NbTaAl4 (Imma)

This crystal was modelled from TiTaAl4 (Imma; itself made from TiAl2 by substitution) by replacing Ti by Nb.

Quantum ESPRESSO relaxed the cell in PBE, with SPMS 1.0 norm-conserving PBE pseudopotentials, cutoffs of 60 Ry for the orbitals and 240 Ry for the density, and Gaussian smearing of 0.1 eV. A copy was also relaxed with the machine-learned potential MACE-MPA-0.

Computing times, on virtual CPUs of a shared server
Method | k-points | One run
PBE (Quantum ESPRESSO) | 8×8×8 | 2.1 min on 16 CPUs
MACE-MPA-0 | n/a | under 1 s on 1 CPU
One run is the wall time to compute the 12-atom cell from scratch, at fixed geometry with those k-points, plus any analysis of its bands, orbitals and charges, which differs between methods.

The density of states is a broadened average over interpolated bands, and can be 20% or more from the value at the Fermi level itself.

The crystal is orthorhombic (Imma). Its primitive cell in POSCAR format:
NbTaAl4
1.0
3.9344 0 0
0 3.9664 0
1.9672 -1.9832 12.5033
Al Nb Ta
8 2 2
Direct
0.4638 0.2862 0.0724
0.6253 0.1247 0.7493
0.1266 0.6234 0.7468
0.5362 0.7138 0.9276
0.7129 0.5371 0.5743
0.3747 0.8753 0.2507
0.8734 0.3766 0.2532
0.2871 0.4629 0.4257
0.9485 0.8015 0.1029
0.0515 0.1985 0.8971
0.2018 0.0482 0.5965
0.7982 0.9518 0.4035

Formation energy (eV/atom): PBE gives −0.289, MACE-MPA-0 gives −0.291
Volume per atom (Å³): PBE gives 16.26, MACE-MPA-0 gives 16.09
Bulk modulus (GPa): MACE-MPA-0 gives 152
Density of states within 0.4 eV of E_F (states/eV per atom): PBE gives 0.41

It has no band gap in PBE, and the states at the Fermi level are mainly Nb d, Ta d and Al p.

At 0 K, MACE-MPA-0 finds no imaginary vibration in a supercell of 48 atoms.